Computed properties of Ba2HfBiO6 (P-1)

The starting structure is a calculated one from the Alexandria database (agm002174440).

r2SCAN: meta-GGA DFT (VASP), gave the structure

Computing times, on virtual CPUs of a shared AMD EPYC server
Method | k-points | One run
r2SCAN (VASP) | 7×7×8 | not given
r2SCAN (GPAW) | 7×7×8 | 22 min on 8 CPUs
One run is the wall time to compute the 10-atom cell from scratch, at fixed geometry with those k-points, plus any analysis of its bands, orbitals and charges, which differs between methods.

A machine-learned potential finds that this structure, once disturbed, distorts and gains at least 10 meV per atom. The density of states is a broadened average over interpolated bands, and can be 20% or more from the value at the Fermi level itself. The k-mesh alone can make changes of about 3% in the density of states, so its trend here is hardly resolved.

Method | Formation energy (eV/atom) | Volume per atom (Å³) | Density of states at E_F (states/eV per atom)
r2SCAN | −2.831 | 15.57 | 0.24

It has no band gap in r2SCAN, and the states at the Fermi level are mainly O p and Bi s. The hybrid HSE06 in the program VASP has no result, as it failed a test of convergence.

The machine-learned potential MACE-MPA-0 relaxes the crystal into a higher symmetry, or very nearly so.

The crystal is triclinic (P-1). Its primitive cell in extended XYZ format, in Å:
10
Lattice="-6.0187 0.0005 -0.0017 -0.0056 3.4378 4.9426 -3.0041 5.2387 0.0077" pbc="T T T"
O -4.355 6.253 1.466
O -4.673 2.424 3.482
O -2.937 3.458 1.352
O -6.091 5.219 3.597
O -4.784 7.825 3.896
O -4.245 0.852 1.053
Ba -3.005 5.195 3.702
Ba -6.024 3.482 1.246
Hf -3.012 1.719 2.47
Bi 0 0 0